Relaxed structures: Ga5Al2Sb7

In Ga5Al2Sb7, one Ga atom in 15 (site 2 of 5) was replaced by Si, Zn or Cd. All runs used one cell of 42 atoms, in which the atoms and the lattice relaxed.

Ga5Al2Sb7 (Cm), relaxed in r2SCAN:
{"group": "Cm", "cell": {"a": 7.526, "b": 4.344, "c": 24.959, "beta": 95.76}, "sites": [["Al", "2a", 0.2143, 0.5, 0.1426], ["Al", "2a", 0.3572, 0.5, 0.5714], ["Ga", "2a", 0.0717, 0.5, 0.7149], ["Ga", "2a", 0.1428, 0, 0.4283], ["Ga", "2a", 0.2857, 0, 0.8572], ["Ga", "2a", 0.4287, 0, 0.2861], ["Ga", "2a", 0.4998, 0.5, 0.9995], ["Sb", "2a", 0.0356, 0, 0.1066], ["Sb", "2a", 0.1072, 0.5, 0.8217], ["Sb", "2a", 0.1785, 0, 0.5354], ["Sb", "2a", 0.2501, 0.5, 0.2503], ["Sb", "2a", 0.3213, 0, 0.964], ["Sb", "2a", 0.393, 0.5, 0.6791], ["Sb", "2a", 0.4643, 0, 0.3928]]}

Si substituting for Ga (site 2 of 5) in Ga5Al2Sb7 (Cm), 1 in 15, relaxed in r2SCAN:
42
Lattice="6.5619 3.7674 0.004 0 7.5347 0.0081 0 -2.4849 24.7727" pbc="T T T"
Sb 2.195 3.775 2.647
Sb 6.554 3.775 2.647
Sb 4.375 7.557 2.642
Al 2.183 1.259 3.532
Al 0.004 5.027 3.536
Al 4.375 5.037 3.534
Sb 2.185 1.267 6.203
Sb 0.003 5.034 6.207
Sb 4.375 5.04 6.205
Ga 0 2.518 7.086
Ga 4.375 2.519 7.078
Ga 2.188 6.285 7.09
Sb 0.001 2.526 9.739
Sb 4.375 2.526 9.734
Sb 2.186 6.293 9.743
Ga 2.189 3.776 10.603
Ga 6.56 3.776 10.603
Ga 4.375 7.543 10.612
Sb 2.188 3.779 13.272
Sb 6.561 3.779 13.272
Sb 4.375 7.545 13.284
Al 2.185 1.262 14.151
Al 0.002 5.029 14.155
Al 4.375 5.026 14.162
Sb 2.179 1.273 16.836
Sb 0.009 5.04 16.84
Sb 4.375 5.024 16.851
Ga 4.375 2.494 17.697
Ga 2.2 6.296 17.703
Ga 6.549 6.296 17.703
Sb 4.375 2.51 20.37
Sb 2.189 6.318 20.376
Sb 6.56 6.318 20.376
Si 4.375 7.547 21.231
Ga 2.192 3.781 21.274
Ga 6.558 3.781 21.274
Sb 0 0.036 23.905
Sb 2.187 3.803 23.909
Sb 4.375 7.58 23.863
Ga 0.008 -2.476 24.755
Ga 2.18 1.291 24.759
Ga 4.375 5.052 24.754

Si substituting for Ga (site 2 of 5) in Ga5Al2Sb7 (Cm), 1 in 15, relaxed in PBEsol:
42
Lattice="6.5404 3.7525 0.0055 0 7.505 0.011 0 -2.4655 24.6831" pbc="T T T"
Sb 2.189 3.761 2.638
Sb 6.531 3.761 2.638
Sb 4.36 7.531 2.634
Al 2.175 1.254 3.522
Al 0.005 5.006 3.528
Al 4.36 5.019 3.525
Sb 2.177 1.265 6.185
Sb 0.003 5.018 6.19
Sb 4.36 5.024 6.188
Ga -0.001 2.51 7.062
Ga 4.36 2.511 7.052
Ga 2.181 6.263 7.068
Sb 0 2.521 9.706
Sb 4.36 2.52 9.699
Sb 2.18 6.274 9.711
Ga 2.182 3.764 10.563
Ga 6.538 3.764 10.563
Ga 4.36 7.517 10.576
Sb 2.181 3.769 13.222
Sb 6.539 3.769 13.222
Sb 4.36 7.521 13.238
Al 2.176 1.262 14.101
Al 0.004 5.014 14.106
Al 4.36 5.01 14.113
Sb 2.169 1.277 16.777
Sb 0.011 5.029 16.783
Sb 4.36 5.009 16.793
Ga 4.36 2.488 17.632
Ga 2.196 6.279 17.64
Ga 6.525 6.279 17.64
Sb 4.36 2.506 20.296
Sb 2.187 6.304 20.303
Sb 6.533 6.304 20.303
Ga 2.185 3.774 21.201
Ga 6.536 3.774 21.201
Si 4.36 7.525 21.161
Sb 0 0.045 23.822
Sb 2.18 3.798 23.828
Sb 4.36 7.56 23.781
Ga 0.008 -2.459 24.665
Ga 2.172 1.294 24.671
Ga 4.36 5.042 24.667

Zn substituting for Ga (site 2 of 5) in Ga5Al2Sb7 (Cm), 1 in 15, relaxed in r2SCAN:
42
Lattice="6.5133 3.7617 0.0107 0 7.5234 0.0213 0 -2.4373 24.7785" pbc="T T T"
Sb 0.004 0.021 2.64
Sb 2.167 3.782 2.65
Sb 4.342 7.539 2.657
Al 2.174 1.27 3.528
Al 4.342 5.028 3.537
Al 6.51 8.794 3.549
Sb 2.173 1.278 6.209
Sb 4.342 5.039 6.219
Sb 6.512 8.801 6.23
Ga 0.001 2.528 7.095
Ga 4.342 2.528 7.098
Ga 2.17 6.289 7.105
Sb 0.001 2.536 9.749
Sb 4.342 2.537 9.751
Sb 2.17 6.297 9.759
Ga 0 0.025 10.623
Ga 2.171 3.787 10.633
Ga 4.342 7.547 10.639
Sb 0 0.033 13.281
Sb 2.171 3.795 13.292
Sb 4.342 7.555 13.296
Al 2.173 1.283 14.178
Al 4.342 5.046 14.19
Al 6.511 8.806 14.199
Sb 2.179 1.291 16.848
Sb 4.342 5.067 16.862
Sb 6.505 8.815 16.869
Ga 0.014 2.538 17.757
Ga 4.342 2.557 17.757
Ga 2.158 6.3 17.767
Sb 4.342 2.546 20.396
Sb 2.195 6.345 20.402
Sb 6.489 6.345 20.402
Ga 0.002 0.056 21.201
Ga 2.169 3.818 21.211
Zn 4.342 7.577 21.257
Sb 0.002 0.079 23.874
Sb 2.17 3.841 23.884
Sb 4.342 7.607 23.878
Ga 2.187 1.32 24.76
Ga 6.497 1.32 24.76
Ga 4.342 5.108 24.764

Zn substituting for Ga (site 2 of 5) in Ga5Al2Sb7 (Cm), 1 in 15, relaxed in PBEsol:
42
Lattice="6.4886 3.7478 0.012 0 7.4956 0.0239 0 -2.4195 24.6782" pbc="T T T"
Sb 0.004 0.021 2.623
Sb 2.159 3.769 2.635
Sb 4.326 7.511 2.642
Al 2.166 1.266 3.514
Al 4.326 5.01 3.524
Al 6.485 8.762 3.537
Sb 2.165 1.275 6.185
Sb 4.326 5.022 6.197
Sb 6.487 8.77 6.209
Ga 0.001 2.52 7.066
Ga 4.326 2.521 7.07
Ga 2.162 6.268 7.078
Sb 0.001 2.53 9.71
Sb 4.326 2.532 9.713
Sb 2.162 6.278 9.722
Ga 0 0.029 10.58
Ga 2.163 3.777 10.592
Ga 4.326 7.523 10.598
Sb 0 0.039 13.228
Sb 2.163 3.787 13.24
Sb 4.326 7.534 13.244
Al 2.165 1.284 14.125
Al 4.326 5.034 14.139
Al 6.486 8.78 14.149
Sb 2.172 1.294 16.787
Sb 4.326 5.058 16.802
Sb 6.479 8.789 16.811
Ga 0.015 2.536 17.69
Ga 4.326 2.557 17.691
Ga 2.148 6.284 17.702
Sb 4.326 2.538 20.321
Sb 2.192 6.333 20.329
Sb 6.459 6.333 20.329
Ga 0.002 0.064 21.113
Ga 2.161 3.812 21.125
Zn 4.326 7.558 21.171
Sb 0.001 0.086 23.774
Sb 2.161 3.833 23.786
Sb 4.326 7.585 23.773
Ga 2.179 1.322 24.656
Ga 6.472 1.322 24.656
Ga 4.326 5.096 24.661

Cd substituting for Ga (site 2 of 5) in Ga5Al2Sb7 (Cm), 1 in 15, relaxed in r2SCAN:
42
Lattice="6.5345 3.7737 0.0104 0 7.5473 0.0207 0 -2.4473 24.8647" pbc="T T T"
Ga 0.002 0.009 0.015
Ga 2.177 3.782 0.026
Ga 4.356 7.553 0.023
Sb 0.013 0.026 2.687
Sb 2.165 3.8 2.697
Sb 4.356 7.554 2.698
Al 2.187 1.278 3.565
Al 4.356 5.04 3.573
Al 6.525 8.826 3.586
Sb 2.183 1.283 6.247
Sb 4.356 5.054 6.256
Sb 6.529 8.83 6.268
Ga 0.002 2.535 7.124
Ga 4.356 2.538 7.135
Ga 2.176 6.309 7.134
Sb 0.002 2.542 9.779
Sb 4.356 2.546 9.788
Sb 2.176 6.316 9.789
Ga 0.001 0.025 10.653
Ga 2.177 3.799 10.664
Ga 4.356 7.569 10.657
Sb 0.001 0.031 13.315
Sb 2.178 3.805 13.325
Sb 4.356 7.576 13.313
Al 2.186 1.282 14.198
Al 4.356 5.066 14.212
Al 6.526 8.829 14.219
Sb 2.198 1.284 16.869
Sb 4.356 5.091 16.886
Sb 6.515 8.831 16.89
Ga 0.03 2.534 17.77
Ga 4.356 2.576 17.773
Ga 2.148 6.307 17.781
Sb 0.074 2.532 20.404
Sb 4.356 2.668 20.411
Sb 2.104 6.306 20.415
Ga 0.003 0.053 21.288
Ga 2.175 3.827 21.299
Cd 4.356 7.6 21.337
Sb 0.002 0.078 23.972
Sb 2.176 3.852 23.982
Sb 4.356 7.633 24.103

Cd substituting for Ga (site 2 of 5) in Ga5Al2Sb7 (Cm), 1 in 15, relaxed in PBEsol:
42
Lattice="6.509 3.7595 0.0122 0 7.5191 0.0244 0.0002 -2.4259 24.7596" pbc="T T T"
Ga 0.001 0.005 0.011
Ga 2.168 3.765 0.023
Sb 0.013 0.027 2.67
Sb 2.156 3.786 2.682
Sb 4.339 7.525 2.684
Al 2.18 1.274 3.55
Al 4.339 5.02 3.56
Al 6.498 8.793 3.575
Sb 2.176 1.28 6.222
Sb 4.339 5.037 6.233
Sb 6.503 8.799 6.247
Ga 0.002 2.528 7.093
Ga 4.339 2.531 7.106
Ga 2.167 6.287 7.105
Sb 0.003 2.538 9.739
Sb 4.339 2.543 9.749
Sb 2.167 6.297 9.751
Ga 0.001 0.031 10.609
Ga 2.168 3.79 10.622
Ga 4.339 7.546 10.614
Sb 0.001 0.04 13.26
Sb 2.169 3.8 13.272
Sb 4.34 7.556 13.259
Al 2.179 1.285 14.143
Al 4.34 5.055 14.159
Al 6.5 8.804 14.168
Sb 2.191 1.289 16.806
Sb 4.34 5.083 16.825
Sb 6.489 8.808 16.83
Ga 0.03 2.534 17.701
Ga 4.34 2.577 17.705
Ga 2.14 6.293 17.714
Sb 0.067 2.538 20.327
Sb 4.34 2.662 20.334
Sb 2.103 6.297 20.339
Ga 0.004 0.065 21.2
Ga 2.166 3.824 21.212
Cd 4.34 7.584 21.248
Sb 0.003 0.088 23.869
Sb 2.167 3.847 23.881
Sb 4.34 7.614 23.993
Ga 4.339 5.096 24.78
